Relaxed structures: Mg2Sc2Ni

In Mg2Sc2Ni, a fraction x of the Mg atoms was replaced by In. Every composition used one cell of 10 atoms with 4 of these sites, and the atoms and the lattice relaxed.

Mg2Sc2Ni (Fmmm), relaxed in r2SCAN (our DFT code) (doubtful: the k-mesh, or the interpolation on it, may be too coarse):
{"group": "Fmmm", "cell": {"a": 4.475, "b": 4.479, "c": 20.224}, "sites": [["Mg", "8i", 0, 0, 0.1944], ["Ni", "4a", 0, 0, 0], ["Sc", "8i", 0, 0, 0.4249]]}

Mg2Sc2Ni (Fmmm), relaxed in PBEsol (our DFT code) (doubtful: the k-mesh, or the interpolation on it, may be too coarse):
{"group": "Fmmm", "cell": {"a": 4.449, "b": 4.452, "c": 20.036}, "sites": [["Mg", "8i", 0, 0, 0.1938], ["Ni", "4a", 0, 0, 0], ["Sc", "8i", 0, 0, 0.425]]}

Mg2Sc2Ni (Fmmm), relaxed in BLYP (VASP) (doubtful: the k-mesh, or the interpolation on it, may be too coarse):
{"group": "Fmmm", "cell": {"a": 4.562, "b": 4.57, "c": 20.109}, "sites": [["Mg", "8i", 0, 0, 0.1944], ["Ni", "4a", 0, 0, 0], ["Sc", "8i", 0, 0, 0.424]]}

Mg2Sc2Ni (Fmmm), relaxed in r2SCAN+rVV10 (our DFT code) (doubtful: the k-mesh, or the interpolation on it, may be too coarse):
{"group": "Fmmm", "cell": {"a": 4.462, "b": 4.466, "c": 20.179}, "sites": [["Mg", "8i", 0, 0, 0.1944], ["Ni", "4a", 0, 0, 0], ["Sc", "8i", 0, 0, 0.4248]]}

Mg2Sc2Ni (Fmmm), relaxed in HSE12s (our DFT code) (doubtful: the k-mesh, or the interpolation on it, may be too coarse):
{"group": "Fmmm", "cell": {"a": 4.485, "b": 4.492, "c": 20.311}, "sites": [["Mg", "8i", 0, 0, 0.1941], ["Ni", "4a", 0, 0, 0], ["Sc", "8i", 0, 0, 0.4253]]}

Mg2Sc2Ni (Fmmm), relaxed in HSE06 (our DFT code) (doubtful: the k-mesh, or the interpolation on it, may be too coarse):
{"group": "Fmmm", "cell": {"a": 4.486, "b": 4.488, "c": 20.287}, "sites": [["Mg", "8i", 0, 0, 0.1942], ["Ni", "4a", 0, 0, 0], ["Sc", "8i", 0, 0, 0.4253]]}

Mg3InSc4Ni2 (Amm2), relaxed in PBEsol (our DFT code):
{"group": "Amm2", "cell": {"a": 4.492, "b": 4.502, "c": 19.184}, "sites": [["In", "2b", 0.5, 0, 0.693], ["Mg", "2a", 0, 0, 0.1935], ["Mg", "2a", 0, 0, 0.8016], ["Mg", "2b", 0.5, 0, 0.3027], ["Ni", "2a", 0, 0, 0.0076], ["Ni", "2b", 0.5, 0, 0.4946], ["Sc", "2a", 0, 0, 0.4241], ["Sc", "2a", 0, 0, 0.5802], ["Sc", "2b", 0.5, 0, 0.0792], ["Sc", "2b", 0.5, 0, 0.9234]]}

Mg3InSc4Ni2 (Amm2), relaxed in r2SCAN+rVV10 (our DFT code):
{"group": "Amm2", "cell": {"a": 4.517, "b": 4.528, "c": 19.201}, "sites": [["In", "2b", 0.5, 0, 0.6937], ["Mg", "2a", 0, 0, 0.1944], ["Mg", "2a", 0, 0, 0.8005], ["Mg", "2b", 0.5, 0, 0.3019], ["Ni", "2a", 0, 0, 0.0083], ["Ni", "2b", 0.5, 0, 0.4942], ["Sc", "2a", 0, 0, 0.4237], ["Sc", "2a", 0, 0, 0.5808], ["Sc", "2b", 0.5, 0, 0.0796], ["Sc", "2b", 0.5, 0, 0.9229]]}

Mg3InSc4Ni2 (Amm2), relaxed in HSE12s (our DFT code):
{"group": "Amm2", "cell": {"a": 4.538, "b": 4.554, "c": 19.373}, "sites": [["In", "2b", 0.5, 0, 0.6939], ["Mg", "2a", 0, 0, 0.1937], ["Mg", "2a", 0, 0, 0.8005], ["Mg", "2b", 0.5, 0, 0.3022], ["Ni", "2a", 0, 0, 0.0104], ["Ni", "2b", 0.5, 0, 0.4921], ["Sc", "2a", 0, 0, 0.4242], ["Sc", "2a", 0, 0, 0.5805], ["Sc", "2b", 0.5, 0, 0.0792], ["Sc", "2b", 0.5, 0, 0.9233]]}

MgInSc2Ni (Cmcm), relaxed in PBEsol (our DFT code):
{"group": "Cmcm", "cell": {"a": 4.481, "b": 19.255, "c": 4.465}, "sites": [["In", "4c", 0, 0.0575, 0.75], ["Mg", "4c", 0, 0.4454, 0.75], ["Ni", "4c", 0, 0.2595, 0.75], ["Sc", "4c", 0, 0.172, 0.25], ["Sc", "4c", 0, 0.3291, 0.25]]}

MgInSc2Ni (Cmcm), relaxed in BLYP (VASP):
{"group": "Cmcm", "cell": {"a": 4.593, "b": 19.75, "c": 4.591}, "sites": [["In", "4c", 0, 0.059, 0.75], ["Mg", "4c", 0, 0.4448, 0.75], ["Ni", "4c", 0, 0.2618, 0.75], ["Sc", "4c", 0, 0.1726, 0.25], ["Sc", "4c", 0, 0.3291, 0.25]]}

MgInSc2Ni (Cmcm), relaxed in r2SCAN+rVV10 (our DFT code):
{"group": "Cmcm", "cell": {"a": 4.503, "b": 19.327, "c": 4.484}, "sites": [["In", "4c", 0, 0.0571, 0.75], ["Mg", "4c", 0, 0.4462, 0.75], ["Ni", "4c", 0, 0.2601, 0.75], ["Sc", "4c", 0, 0.1721, 0.25], ["Sc", "4c", 0, 0.3295, 0.25]]}

MgInSc2Ni (Cmcm), relaxed in TM (VASP):
{"group": "Cmcm", "cell": {"a": 4.501, "b": 19.24, "c": 4.48}, "sites": [["In", "4c", 0, 0.0566, 0.75], ["Mg", "4c", 0, 0.4462, 0.75], ["Ni", "4c", 0, 0.2573, 0.75], ["Sc", "4c", 0, 0.1714, 0.25], ["Sc", "4c", 0, 0.3302, 0.25]]}

MgInSc2Ni (Cmcm), relaxed in HSE12s (our DFT code):
{"group": "Cmcm", "cell": {"a": 4.565, "b": 19.203, "c": 4.535}, "sites": [["In", "4c", 0, 0.0558, 0.75], ["Mg", "4c", 0, 0.4453, 0.75], ["Ni", "4c", 0, 0.2637, 0.75], ["Sc", "4c", 0, 0.1712, 0.25], ["Sc", "4c", 0, 0.329, 0.25]]}

MgInSc2Ni (Cmcm), relaxed in HSE06 (our DFT code):
{"group": "Cmcm", "cell": {"a": 4.563, "b": 19.186, "c": 4.53}, "sites": [["In", "4c", 0, 0.0558, 0.75], ["Mg", "4c", 0, 0.4452, 0.75], ["Ni", "4c", 0, 0.2639, 0.75], ["Sc", "4c", 0, 0.171, 0.25], ["Sc", "4c", 0, 0.3289, 0.25]]}

MgIn3Sc4Ni2 (Amm2), relaxed in PBEsol (our DFT code):
{"group": "Amm2", "cell": {"a": 4.434, "b": 4.443, "c": 19.754}, "sites": [["In", "2a", 0, 0, 0.1908], ["In", "2a", 0, 0, 0.8111], ["In", "2b", 0.5, 0, 0.6913], ["Mg", "2b", 0.5, 0, 0.304], ["Ni", "2a", 0, 0, 0.0044], ["Ni", "2b", 0.5, 0, 0.4956], ["Sc", "2a", 0, 0, 0.4224], ["Sc", "2a", 0, 0, 0.5768], ["Sc", "2b", 0.5, 0, 0.0798], ["Sc", "2b", 0.5, 0, 0.9237]]}

MgIn3Sc4Ni2 (Amm2), relaxed in r2SCAN+rVV10 (our DFT code):
{"group": "Amm2", "cell": {"a": 4.451, "b": 4.461, "c": 19.854}, "sites": [["In", "2a", 0, 0, 0.1913], ["In", "2a", 0, 0, 0.8109], ["In", "2b", 0.5, 0, 0.6918], ["Mg", "2b", 0.5, 0, 0.3031], ["Ni", "2a", 0, 0, 0.0051], ["Ni", "2b", 0.5, 0, 0.495], ["Sc", "2a", 0, 0, 0.4222], ["Sc", "2a", 0, 0, 0.5767], ["Sc", "2b", 0.5, 0, 0.0801], ["Sc", "2b", 0.5, 0, 0.9238]]}

MgIn3Sc4Ni2 (Amm2), relaxed in HSE12s (our DFT code):
{"group": "Amm2", "cell": {"a": 4.515, "b": 4.519, "c": 19.727}, "sites": [["In", "2a", 0, 0, 0.1911], ["In", "2a", 0, 0, 0.8105], ["In", "2b", 0.5, 0, 0.6919], ["Mg", "2b", 0.5, 0, 0.3045], ["Ni", "2a", 0, 0, 0.0067], ["Ni", "2b", 0.5, 0, 0.4924], ["Sc", "2a", 0, 0, 0.4223], ["Sc", "2a", 0, 0, 0.577], ["Sc", "2b", 0.5, 0, 0.08], ["Sc", "2b", 0.5, 0, 0.9236]]}

In2Sc2Ni (Fmmm), relaxed in r2SCAN (our DFT code) (doubtful: the k-mesh, or the interpolation on it, may be too coarse):
{"group": "Fmmm", "cell": {"a": 4.423, "b": 4.459, "c": 20.603}, "sites": [["In", "8i", 0, 0, 0.1878], ["Ni", "4a", 0, 0, 0], ["Sc", "8i", 0, 0, 0.424]]}

In2Sc2Ni (Fmmm), relaxed in PBEsol (our DFT code):
{"group": "Fmmm", "cell": {"a": 4.464, "b": 4.494, "c": 19.594}, "sites": [["In", "8i", 0, 0, 0.1896], ["Ni", "4a", 0, 0, 0], ["Sc", "8i", 0, 0, 0.4217]]}

In2Sc2Ni (Fmmm), relaxed in r2SCAN+rVV10 (our DFT code) (doubtful: the k-mesh, or the interpolation on it, may be too coarse):
{"group": "Fmmm", "cell": {"a": 4.41, "b": 4.437, "c": 20.454}, "sites": [["In", "8i", 0, 0, 0.1882], ["Ni", "4a", 0, 0, 0], ["Sc", "8i", 0, 0, 0.4235]]}

In2Sc2Ni (started in Fmmm), relaxed in TM (VASP):
{"group": "I4/mmm", "cell": {"a": 3.183, "c": 19.501}, "sites": [["In", "4e", 0, 0, 0.1909], ["Ni", "2a", 0, 0, 0], ["Sc", "4e", 0, 0, 0.4206]]}

In2Sc2Ni (Fmmm), relaxed in HSE12s (our DFT code) (doubtful: the k-mesh, or the interpolation on it, may be too coarse):
{"group": "Fmmm", "cell": {"a": 4.439, "b": 4.49, "c": 20.6}, "sites": [["In", "8i", 0, 0, 0.1869], ["Ni", "4a", 0, 0, 0], ["Sc", "8i", 0, 0, 0.4244]]}

In2Sc2Ni (Fmmm), relaxed in HSE06 (our DFT code) (doubtful: the k-mesh, or the interpolation on it, may be too coarse):
{"group": "Fmmm", "cell": {"a": 4.424, "b": 4.484, "c": 20.657}, "sites": [["In", "8i", 0, 0, 0.1872], ["Ni", "4a", 0, 0, 0], ["Sc", "8i", 0, 0, 0.4244]]}
